Relaxed structures: Sr2Au4ZnAl3

The amount of Ag in Sr2Au4ZnAl3 was varied, by putting it in place of one Au atom (site 2 of 3) in cells of 50, 20 and 10 atoms. In each cell the atoms and the lattice relaxed.

Sr2Au4ZnAl3 (P-4m2), relaxed in PBEsol (our DFT code):
{"group": "P-4m2", "cell": {"a": 4.506, "c": 10.276}, "sites": [["Al", "1d", 0, 0, 0.5], ["Al", "2g", 0, 0.5, 0.8759], ["Au", "1a", 0, 0, 0], ["Au", "1b", 0.5, 0.5, 0], ["Au", "2g", 0, 0.5, 0.6294], ["Sr", "2g", 0, 0.5, 0.2514], ["Zn", "1c", 0.5, 0.5, 0.5]]}

Sr2Au4ZnAl3 (P-4m2), relaxed in AM05 (VASP):
{"group": "P-4m2", "cell": {"a": 4.514, "c": 10.259}, "sites": [["Al", "1d", 0, 0, 0.5], ["Al", "2g", 0, 0.5, 0.8764], ["Au", "1a", 0, 0, 0], ["Au", "1b", 0.5, 0.5, 0], ["Au", "2g", 0, 0.5, 0.6293], ["Sr", "2g", 0, 0.5, 0.2513], ["Zn", "1c", 0.5, 0.5, 0.5]]}

Sr2Au4ZnAl3 (P-4m2), relaxed in r2SCAN+SOC (our DFT code):
{"group": "P-4m2", "cell": {"a": 4.534, "c": 10.276}, "sites": [["Al", "1d", 0, 0, 0.5], ["Al", "2g", 0, 0.5, 0.8767], ["Au", "1a", 0, 0, 0], ["Au", "1b", 0.5, 0.5, 0], ["Au", "2g", 0, 0.5, 0.6288], ["Sr", "2g", 0, 0.5, 0.251], ["Zn", "1c", 0.5, 0.5, 0.5]]}

Sr2Au4ZnAl3 (P-4m2), relaxed in HSE06 (our DFT code):
{"group": "P-4m2", "cell": {"a": 4.637, "c": 10.041}, "sites": [["Al", "1d", 0, 0, 0.5], ["Al", "2g", 0, 0.5, 0.8805], ["Au", "1a", 0, 0, 0], ["Au", "1b", 0.5, 0.5, 0], ["Au", "2g", 0, 0.5, 0.627], ["Sr", "2g", 0, 0.5, 0.2498], ["Zn", "1c", 0.5, 0.5, 0.5]]}

Ag substituting for Au (site 2 of 3) in Sr2Au4ZnAl3 (P-4m2), 5% Ag, relaxed in r2SCAN (our DFT code):
{"group": "P-4", "cell": {"a": 10.136, "c": 10.38}, "sites": [["Ag", "1a", 0, 0, 0], ["Al", "1d", 0.5, 0.5, 0.5], ["Al", "2g", 0, 0.5, 0.1207], ["Al", "4h", 0.1004, 0.3012, 0.4999], ["Al", "4h", 0.1033, 0.7945, 0.8743], ["Al", "4h", 0.2985, 0.3969, 0.8782], ["Au", "1c", 0.5, 0.5, 0], ["Au", "2g", 0, 0.5, 0.3687], ["Au", "4h", 0.0968, 0.2935, 0.9999], ["Au", "4h", 0.1004, 0.7993, 0.628], ["Au", "4h", 0.2012, 0.5956, 0.9994], ["Au", "4h", 0.3007, 0.3993, 0.6304], ["Sr", "2g", 0, 0.5, 0.7493], ["Sr", "4h", 0.1, 0.7996, 0.2514], ["Sr", "4h", 0.3009, 0.4006, 0.2505], ["Zn", "1b", 0, 0, 0.5], ["Zn", "4h", 0.2001, 0.5982, 0.5]]}

Ag substituting for Au (site 2 of 3) in Sr2Au4ZnAl3 (P-4m2), 5% Ag, relaxed in PBEsol (our DFT code):
{"group": "P-4", "cell": {"a": 10.031, "c": 10.377}, "sites": [["Ag", "1a", 0, 0, 0], ["Al", "1d", 0.5, 0.5, 0.5], ["Al", "2g", 0, 0.5, 0.122], ["Al", "4h", 0.1003, 0.3012, 0.4999], ["Al", "4h", 0.1027, 0.7956, 0.8733], ["Al", "4h", 0.2987, 0.3976, 0.8765], ["Au", "1c", 0.5, 0.5, 0], ["Au", "2g", 0, 0.5, 0.3677], ["Au", "4h", 0.0974, 0.2944, 0.9999], ["Au", "4h", 0.1004, 0.7994, 0.6289], ["Au", "4h", 0.2012, 0.5965, 0.9994], ["Au", "4h", 0.3006, 0.3994, 0.6311], ["Sr", "2g", 0, 0.5, 0.7487], ["Sr", "4h", 0.1, 0.7997, 0.252], ["Sr", "4h", 0.3007, 0.4005, 0.251], ["Zn", "1b", 0, 0, 0.5], ["Zn", "4h", 0.1999, 0.5985, 0.4999]]}

Ag substituting for Au (site 2 of 3) in Sr2Au4ZnAl3 (P-4m2), 5% Ag, relaxed in r2SCAN+SOC (our DFT code):
{"group": "P-4", "cell": {"a": 10.087, "c": 10.395}, "sites": [["Ag", "1a", 0, 0, 0], ["Al", "1d", 0.5, 0.5, 0.5], ["Al", "2g", 0, 0.5, 0.1212], ["Al", "4h", 0.0995, 0.3007, 0.4999], ["Al", "4h", 0.1039, 0.7931, 0.8747], ["Al", "4h", 0.2991, 0.397, 0.8767], ["Au", "1c", 0.5, 0.5, 0], ["Au", "2g", 0, 0.5, 0.3683], ["Au", "4h", 0.0974, 0.2938, 0.9996], ["Au", "4h", 0.1005, 0.7999, 0.6293], ["Au", "4h", 0.2021, 0.5943, 0.9998], ["Au", "4h", 0.3002, 0.3992, 0.6298], ["Sr", "2g", 0, 0.5, 0.749], ["Sr", "4h", 0.1, 0.7997, 0.2512], ["Sr", "4h", 0.3007, 0.4006, 0.2512], ["Zn", "1b", 0, 0, 0.5], ["Zn", "4h", 0.1994, 0.5989, 0.5002]]}

Ag substituting for Au (site 2 of 3) in Sr2Au4ZnAl3 (P-4m2), 5% Ag, relaxed in HSE06 (our DFT code):
{"group": "P-4", "cell": {"a": 10.172, "c": 10.434}, "sites": [["Ag", "1a", 0, 0, 0], ["Al", "1d", 0.5, 0.5, 0.5], ["Al", "2g", 0, 0.5, 0.1201], ["Al", "4h", 0.0999, 0.3008, 0.5], ["Al", "4h", 0.1035, 0.7935, 0.8757], ["Al", "4h", 0.2989, 0.3972, 0.8781], ["Au", "1c", 0.5, 0.5, 0], ["Au", "2g", 0, 0.5, 0.3676], ["Au", "4h", 0.0975, 0.2941, 0.9998], ["Au", "4h", 0.1003, 0.7997, 0.6297], ["Au", "4h", 0.2019, 0.5949, 0], ["Au", "4h", 0.3005, 0.3993, 0.631], ["Sr", "2g", 0, 0.5, 0.7495], ["Sr", "4h", 0.1, 0.7997, 0.2509], ["Sr", "4h", 0.3007, 0.4005, 0.2508], ["Zn", "1b", 0, 0, 0.5], ["Zn", "4h", 0.1996, 0.5988, 0.5002]]}

Ag substituting for Au (site 2 of 3) in Sr2Au4ZnAl3 (P-4m2), 12.5% Ag, relaxed in r2SCAN (our DFT code):
{"group": "I-42m", "cell": {"a": 6.397, "c": 20.867}, "sites": [["Ag", "2a", 0, 0, 0], ["Al", "4d", 0, 0.5, 0.25], ["Al", "8i", 0.2442, 0.2442, 0.5624], ["Au", "2b", 0, 0, 0.5], ["Au", "4c", 0, 0.5, 0], ["Au", "8i", 0.2498, 0.2498, 0.1854], ["Sr", "8i", 0.2482, 0.2482, 0.8743], ["Zn", "4e", 0, 0, 0.2504]]}

Ag substituting for Au (site 2 of 3) in Sr2Au4ZnAl3 (P-4m2), 12.5% Ag, relaxed in PBEsol (our DFT code):
{"group": "I-42m", "cell": {"a": 6.331, "c": 20.848}, "sites": [["Ag", "2a", 0, 0, 0], ["Al", "4d", 0, 0.5, 0.25], ["Al", "8i", 0.2453, 0.2453, 0.5629], ["Au", "2b", 0, 0, 0.5], ["Au", "4c", 0, 0.5, 0], ["Au", "8i", 0.2498, 0.2498, 0.185], ["Sr", "8i", 0.2485, 0.2485, 0.8741], ["Zn", "4e", 0, 0, 0.2503]]}

Ag substituting for Au (site 2 of 3) in Sr2Au4ZnAl3 (P-4m2), 12.5% Ag, relaxed in r2SCAN+SOC (our DFT code):
{"group": "I-42m", "cell": {"a": 6.385, "c": 20.787}, "sites": [["Ag", "2a", 0, 0, 0], ["Al", "4d", 0, 0.5, 0.25], ["Al", "8i", 0.2437, 0.2437, 0.5623], ["Au", "2b", 0, 0, 0.5], ["Au", "4c", 0, 0.5, 0], ["Au", "8i", 0.2497, 0.2497, 0.1854], ["Sr", "8i", 0.2483, 0.2483, 0.8743], ["Zn", "4e", 0, 0, 0.2505]]}

Ag substituting for Au (site 2 of 3) in Sr2Au4ZnAl3 (P-4m2), 12.5% Ag, relaxed in HSE06 (our DFT code):
{"group": "I-42m", "cell": {"a": 6.436, "c": 20.879}, "sites": [["Ag", "2a", 0, 0, 0], ["Al", "4d", 0, 0.5, 0.25], ["Al", "8i", 0.2436, 0.2436, 0.5619], ["Au", "2b", 0, 0, 0.5], ["Au", "4c", 0, 0.5, 0], ["Au", "8i", 0.2496, 0.2496, 0.185], ["Sr", "8i", 0.2481, 0.2481, 0.8743], ["Zn", "4e", 0, 0, 0.2506]]}

Ag substituting for Au (site 2 of 3) in Sr2Au4ZnAl3 (P-4m2), 25% Ag, relaxed in r2SCAN (our DFT code):
10
Lattice="4.534 0 0 0 4.534 0 0 0 10.3966" pbc="T T T"
Au 0 0 0
Ag 2.267 2.267 0
Al 2.267 0 1.313
Sr 0 2.267 2.626
Au 2.267 0 3.865
Al 0 0 5.198
Zn 2.267 2.267 5.198
Au 0 2.267 6.531
Sr 2.267 0 7.771
Al 0 2.267 9.084

Ag substituting for Au (site 2 of 3) in Sr2Au4ZnAl3 (P-4m2), 25% Ag, relaxed in PBEsol (our DFT code):
10
Lattice="4.4801 0 0 0 4.4801 0 0 0 10.4117" pbc="T T T"
Au 0 0 0
Ag 2.24 2.24 0
Al 2.24 0 1.322
Sr 0 2.24 2.632
Au 2.24 0 3.857
Al 0 0 5.206
Zn 2.24 2.24 5.206
Au 0 2.24 6.554
Sr 2.24 0 7.779
Al 0 2.24 9.09

Ag substituting for Au (site 2 of 3) in Sr2Au4ZnAl3 (P-4m2), 25% Ag, relaxed in AM05 (VASP):
10
Lattice="4.4867 0 0 0 4.4867 0 0 0 10.4072" pbc="T T T"
Au 0 0 0
Ag 2.243 2.243 0
Al 2.243 0 1.319
Sr 0 2.243 2.63
Au 2.243 0 3.856
Al 0 0 5.204
Zn 2.243 2.243 5.204
Au 0 2.243 6.551
Sr 2.243 0 7.777
Al 0 2.243 9.088

Ag substituting for Au (site 2 of 3) in Sr2Au4ZnAl3 (P-4m2), 25% Ag, relaxed in r2SCAN+SOC (our DFT code):
10
Lattice="4.5139 0 0 0 4.5139 0 0 0 10.4144" pbc="T T T"
Au 0 0 0
Ag 2.257 2.257 0
Al 2.257 0 1.323
Sr 0 2.257 2.634
Au 2.257 0 3.867
Al 0 0 5.207
Zn 2.257 2.257 5.207
Au 0 2.257 6.547
Sr 2.257 0 7.781
Al 0 2.257 9.092

Ag substituting for Au (site 2 of 3) in Sr2Au4ZnAl3 (P-4m2), 25% Ag, relaxed in HSE06 (our DFT code):
10
Lattice="4.5727 0 0 0 4.5727 0 0 0 10.362" pbc="T T T"
Au 0 0 0
Ag 2.286 2.286 0
Al 2.286 0 1.299
Sr 0 2.286 2.614
Au 2.286 0 3.85
Al 0 0 5.181
Zn 2.286 2.286 5.181
Au 0 2.286 6.512
Sr 2.286 0 7.748
Al 0 2.286 9.063
